Crystal record: GaAl3B2As5P (Cm)

This crystal was built from GaAl3B2P6 (Cm; itself made from AlP by substitution) by replacing 83.3% of the P by As in an ordered pattern.

PBE: plane-wave DFT (VASP), gave the structure
HSE03: hybrid DFT (VASP), at the PBE geometry
PET-OMat-S: machine-learned potential, relaxed for itself

Computing times, on virtual CPUs of a shared server
Method | k-points | One run
PBE (VASP) | 8×8×3 | 4 min on 2 CPUs
r2SCAN+rVV10 (VASP) | 8×8×3 | 11 min on 2 CPUs
HSE03 (VASP) | 4×4×2 | 9.6 min on 6 CPUs
PET-OMat-S | n/a | under 1 s on 1 CPU
One run is the wall time to compute the 12-atom cell from scratch, at fixed geometry with those k-points, plus any analysis of its bands, orbitals and charges, which differs between methods.

The formation energy's elemental references include orthorhombic P.

The crystal is monoclinic, Cm (No. 8), with a = 14.249 Å, b = 3.752 Å, c = 9.092 Å, β = 105.0°. Its sites are B 2a (0.6204, 0, 0.705), 2a (0.2147, 0, 0.460); Al 2a (0.8871, 0, 0.767), 2a (0.5655, 0, 0.110), 2a (0.2717, 0, 0.057); As 2a (0.0343, 0, 0.662), 2a (0.3268, 0, 0.339), 2a (0.0836, 0, 0.285), 2a (0.6744, 0, 0.944), 2a (0.4050, 0, 0.939); P 2a (0.7248, 0, 0.586); Ga 2a (0.9418, 0, 0.396). Ga has 4 As at 2.44 to 2.49 Å.

Band gap (eV): PBE gives 0.24, HSE03 gives 0.75
Formation energy (eV/atom): PBE gives −0.161, PET-OMat-S gives −0.160
Volume per atom (Å³): PBE gives 19.56, PET-OMat-S gives 19.58
Bulk modulus (GPa): PET-OMat-S gives 82

The PBE gap is so narrow that the bands may be crossed or inverted.

At 0 K, PET-OMat-S finds no imaginary vibration in a supercell of 24 atoms. Its PBE energy of mixing from GaAl3B2P6 and GaAl3B2As6 in the Cm structure is +22 meV/atom.